Crystal record: TiMo2Pt2Al3 (P4mm)

This crystal was built from TiRu2Pt2Al3 (P4mm; itself made from RuAl by substitution) by replacing Ru by Mo.

How was it computed?
Structure relaxed by r2SCAN in our DFT code. Relaxed separately: the hybrid HSE06 (our DFT code), PBEsol (our DFT code) and the hybrid HISS+SOC (our DFT code).

Computing times, on virtual CPUs of a shared Intel Xeon server
Method | k-points | One run
r2SCAN (our DFT code) | 12×12×3 | 78 s on 1 CPU
r2SCAN (VASP) | 12×12×3 | not given
PBEsol (our DFT code) | 12×12×3 | 63 s on 1 CPU
r2SCAN-L (VASP) | 12×12×3 | not given
r2SCAN+SOC (our DFT code) | 12×12×3 | 2.4 min on 2 CPUs
HSE06 (our DFT code) | 10×10×3 | 2 min on 4 CPUs
HISS+SOC (our DFT code) | 10×10×3 | 5 min on 16 CPUs
One run is the wall time to compute the 8-atom cell from scratch, at fixed geometry with those k-points, plus any analysis of its bands, orbitals and charges, which differs between methods.

A machine-learned potential finds that this structure, once disturbed, distorts and gains at least 15 meV per atom. HSE06 tends to make a metal's bands too wide and its moments too large, so a GGA is often nearer to measurement. HISS+SOC tends to make a metal's bands too wide and its moments too large, so a GGA is often nearer to measurement. HISS is a doubly range-separated hybrid on PBE, with exact exchange only at middle range. The density of states is a broadened average over interpolated bands, and can be 20% or more from the value at the Fermi level itself.

Where are the atoms?
The crystal is tetragonal (P4mm). Its primitive cell in POSCAR format:
TiMo2Pt2Al3
1.0
3.2383 0 0
0 3.2383 0
0 0 11.5175
Al Ti Mo Pt
3 1 2 2
Direct
0 0 0.9976
0 0 0.7455
0 0 0.5026
0 0 0.2546
0.5 0.5 0.614
0.5 0.5 0.3892
0.5 0.5 0.8747
0.5 0.5 0.1218

What does the calculation predict?
Property | Method and value
Formation energy (eV/atom) | r2SCAN gives −0.553, HSE06 gives −0.602, PBEsol gives −0.512
Volume per atom (Å³) | r2SCAN gives 15.10, HSE06 gives 15.06, PBEsol gives 14.87, HISS+SOC gives 14.93
Bulk modulus (GPa) | PBEsol gives 185
Density of states at E_F (states/eV per atom) | r2SCAN gives 0.48, HSE06 gives 0.32, PBEsol gives 0.59, HISS+SOC gives 0.26
Highest phonon at Γ (cm⁻¹) | PBEsol gives 365

It has no band gap in r2SCAN. It has none in HSE06 or HISS+SOC either.

What is known of its stability?
At 0 K, PBEsol finds no imaginary vibration at the zone centre, though the machine-learned potential MACE-MPA-0 finds it unstable against strain.